Relaxed structures: C7H5N

In C7H5N, every N atom was replaced by P or As. Each began in the structure of C7H5N, and the atoms and the lattice relaxed within its symmetry.

C7H5N (Pc), relaxed in r2SCAN+D3(BJ)-ATM (our DFT code):
{"group": "Pc", "cell": {"a": 3.757, "b": 5.925, "c": 12.076, "beta": 95.77}, "sites": [["C", "2a", 0.0946, 0.0116, 0.6953], ["C", "2a", 0.1565, 0.2839, 0.5516], ["C", "2a", 0.2125, 0.2245, 0.6645], ["C", "2a", 0.3853, 0.3777, 0.7423], ["C", "2a", 0.5381, 0.4871, 0.3049], ["C", "2a", 0.8891, 0.0538, 0.0041], ["C", "2a", 0.9319, 0.1286, 0.1136], ["H", "2a", 0.1295, 0.0422, 0.2815], ["H", "2a", 0.2444, 0.4477, 0.5244], ["H", "2a", 0.6833, 0.366, 0.3582], ["H", "2a", 0.7613, 0.1594, 0.9382], ["H", "2a", 0.8366, 0.2936, 0.1352], ["N", "2a", 0.9987, 0.1495, 0.4733]]}

C7H5P (Pc), relaxed in r2SCAN+D3(BJ)-ATM (our DFT code):
{"group": "Pc", "cell": {"a": 3.903, "b": 5.744, "c": 14.039, "beta": 94.6}, "sites": [["C", "2a", 0.0784, 0.0242, 0.1825], ["C", "2a", 0.2059, 0.2686, 0.5634], ["C", "2a", 0.2154, 0.1914, 0.6582], ["C", "2a", 0.3706, 0.3366, 0.7316], ["C", "2a", 0.5059, 0.4652, 0.7912], ["C", "2a", 0.8914, 0.1326, 0.018], ["C", "2a", 0.925, 0.1769, 0.1153], ["H", "2a", 0.0938, 0.0728, 0.2572], ["H", "2a", 0.3184, 0.4373, 0.5507], ["H", "2a", 0.6315, 0.4178, 0.3416], ["H", "2a", 0.7657, 0.2616, 0.9707], ["H", "2a", 0.8266, 0.3393, 0.1417], ["P", "2a", 0.0332, 0.1173, 0.4649]]}

C7H5As (Pc), relaxed in HSE06+D3 (VASP):
{"group": "Pc", "cell": {"a": 4.089, "b": 5.777, "c": 14.381, "beta": 96.64}, "sites": [["As", "2a", 0.0313, 0.104, 0.4603], ["C", "2a", 0.0786, 0.0262, 0.1806], ["C", "2a", 0.2126, 0.2611, 0.5649], ["C", "2a", 0.2175, 0.1839, 0.6568], ["C", "2a", 0.3736, 0.3266, 0.7299], ["C", "2a", 0.5088, 0.4525, 0.789], ["C", "2a", 0.883, 0.1498, 0.0206], ["C", "2a", 0.9221, 0.181, 0.1164], ["H", "2a", 0.0946, 0.0702, 0.2542], ["H", "2a", 0.3267, 0.4265, 0.5536], ["H", "2a", 0.6331, 0.4328, 0.3392], ["H", "2a", 0.7553, 0.2815, 0.9767], ["H", "2a", 0.8243, 0.3373, 0.1447]]}

C7H5As (Pc), relaxed in r2SCAN+D3(BJ)-ATM (our DFT code):
{"group": "Pc", "cell": {"a": 3.964, "b": 5.702, "c": 14.418, "beta": 95.21}, "sites": [["As", "2a", 0.0404, 0.1058, 0.4611], ["C", "2a", 0.0742, 0.0332, 0.1801], ["C", "2a", 0.2172, 0.1821, 0.6572], ["C", "2a", 0.2182, 0.2631, 0.5658], ["C", "2a", 0.3709, 0.3249, 0.7303], ["C", "2a", 0.5054, 0.4515, 0.7897], ["C", "2a", 0.886, 0.1549, 0.0201], ["C", "2a", 0.92, 0.1893, 0.1154], ["H", "2a", 0.0858, 0.0798, 0.253], ["H", "2a", 0.3351, 0.4317, 0.5553], ["H", "2a", 0.6296, 0.4332, 0.3399], ["H", "2a", 0.7592, 0.288, 0.976], ["H", "2a", 0.8197, 0.3495, 0.1431]]}
